Cd5S2SeTe2 (I-4m2)

This crystal was built from Zn5S2SeTe2 (I-4m2; itself made from Zn5S4Se by substitution) by replacing Zn by Cd.

The geometry is from PBE (VASP, 450 eV cutoff) under symmetry constraints. Single-point runs followed with r2SCAN+D4 (VASP). Values from the machine-learned potential PET-OMAD-S follow a separate relaxation.

Computing times, on virtual CPUs of a shared server
Method | k-points | One run
PBE (VASP) | 6×6×6 | 4.8 min on 1 CPU
r2SCAN+D4 (VASP) | 6×6×6 | 11 min on 8 CPUs
PET-OMAD-S | n/a | under 1 s on 1 CPU
One run is the wall time to compute the 10-atom cell from scratch, at fixed geometry with those k-points, plus any analysis of its bands, orbitals and charges, which differs between methods.

Spin-orbit coupling is left out of the properties listed below, though the crystal holds Te. The formation energy's elemental references include the S8 molecule.

data_Cd5S2SeTe2
_symmetry_space_group_name_H-M 'I-4m2'
_symmetry_Int_Tables_number 119
_cell_length_a 4.442
_cell_length_b 4.442
_cell_length_c 31.062
_cell_angle_alpha 90
_cell_angle_beta 90
_cell_angle_gamma 90
loop_
_atom_site_label
_atom_site_fract_x
_atom_site_fract_y
_atom_site_fract_z
S1 0.5 0 0.1572
Cd1 0 0 0.2987
Cd2 0 0 0.1129
Cd3 0 0 0.5
Se1 0 0.5 0.25
Te1 0 0.5 0.0564

Property | Method and value
Band gap (eV) | PBE gives 0.40, r2SCAN+D4 gives 0.83
Formation energy (eV/atom) | PBE gives −0.536, PET-OMAD-S gives −0.494
Volume per atom (Å³) | PBE gives 30.64, PET-OMAD-S gives 28.96
Bulk modulus (GPa) | PBE gives 44, PET-OMAD-S gives 49
Harmonic-mean electron mass (m_e) | PBE gives 0.059
Harmonic-mean hole mass (m_e) | PBE gives 0.16
Shear modulus (GPa) | PBE gives 15, PET-OMAD-S gives 15

In PBE the gap is direct; the valence edge is mainly Te p.

At 0 K, PBE finds no imaginary vibration at the zone centre, though local-orbital LDA in the program SIESTA finds a vibration that is very soft or unstable.